Relaxed structures: HfO2

Films of HfO2 were cut with (010) or (100) faces. Each has the bulk's composition, and bare surfaces. The in-plane lattice was held at the bulk's, and all atoms relaxed.

The (010) surface of HfO2 (Pmn21), 10.2 Å film, relaxed in HSE06 (VASP):
12
Lattice="3.7655 0 0 0 3.4043 0 0 0 22.523" pbc="T T F"
O 1.993 0 6.435
Hf 1.998 1.702 7.436
O 0.116 1.702 8.263
O 2.025 0 9.043
Hf 0.112 0 9.904
O 0.613 1.702 10.866
O 2.496 0 11.657
Hf 1.995 1.702 12.619
O 0.142 1.702 13.48
O 1.998 0 14.26
Hf 0.116 0 15.087
O 0.111 1.702 16.088

The (010) surface of HfO2 (Pmn21), 10.2 Å film, relaxed in PBEsol (GPAW):
12
Lattice="3.8053 0 0 0 3.4047 0 0 0 22.523" pbc="T T F"
O 2.008 0 6.42
Hf 2.012 1.702 7.45
O 0.11 1.702 8.281
O 2.04 0 9.039
Hf 0.105 0 9.902
O 0.655 1.702 10.877
O 2.558 0 11.646
Hf 2.007 1.702 12.621
O 0.137 1.702 13.484
O 2.012 0 14.242
Hf 0.109 0 15.073
O 0.105 1.702 16.103

The (010) surface of HfO2 (Pmn21), 10.2 Å film, relaxed in r2SCAN (VASP):
12
Lattice="3.7703 0 0 0 3.4075 0 0 0 22.523" pbc="T T F"
O 1.998 0 6.426
Hf 2.002 1.704 7.43
O 0.117 1.704 8.256
O 2.027 0 9.042
Hf 0.11 0 9.903
O 0.612 1.704 10.866
O 2.497 0 11.657
Hf 1.996 1.704 12.62
O 0.142 1.704 13.481
O 2.002 0 14.267
Hf 0.117 0 15.092
O 0.113 1.704 16.097

The (100) surface of HfO2 (Pmn21), 8.5 Å film, relaxed in HSE06 (VASP):
15
Lattice="5.1246 0 0 0 3.7655 0 0 0 19.7827" pbc="T T F"
O 4.79 3.714 6.448
O 2.269 0.751 6.51
Hf 3.932 1.82 6.673
Hf 1.245 0.007 8.085
O 0.244 1.859 8.17
O 2.92 2.503 8.243
O 2.163 0.622 9.891
Hf 3.915 1.826 9.891
O 4.844 3.742 9.891
O 2.92 2.503 11.539
O 0.244 1.859 11.613
Hf 1.245 0.007 11.698
Hf 3.932 1.82 13.11
O 2.269 0.751 13.273
O 4.79 3.714 13.335

The (100) surface of HfO2 (Pmn21), 8.5 Å film, relaxed in PBEsol (GPAW):
15
Lattice="5.1303 0 0 0 3.8053 0 0 0 19.7827" pbc="T T F"
O 2.261 0.771 6.501
O 4.798 3.752 6.456
Hf 3.939 1.841 6.67
Hf 1.237 3.803 8.087
O 0.245 1.873 8.181
O 2.92 2.542 8.247
O 2.174 0.639 9.891
Hf 3.928 1.827 9.891
O 4.868 3.769 9.891
O 2.92 2.542 11.536
O 0.245 1.873 11.602
Hf 1.237 3.803 11.696
Hf 3.939 1.841 13.113
O 2.261 0.771 13.282
O 4.798 3.752 13.327

The (100) surface of HfO2 (Pmn21), 8.5 Å film, relaxed in r2SCAN (VASP):
15
Lattice="5.1348 0 0 0 3.7703 0 0 0 19.7827" pbc="T T F"
O 4.8 3.72 6.443
O 2.273 0.75 6.505
Hf 3.94 1.825 6.668
Hf 1.247 0.005 8.083
O 0.247 1.861 8.169
O 2.926 2.507 8.243
O 2.165 0.623 9.891
Hf 3.922 1.826 9.891
O 4.85 3.746 9.891
O 2.926 2.507 11.54
O 0.247 1.861 11.614
Hf 1.247 0.005 11.7
Hf 3.94 1.825 13.114
O 2.273 0.75 13.277
O 4.8 3.72 13.34
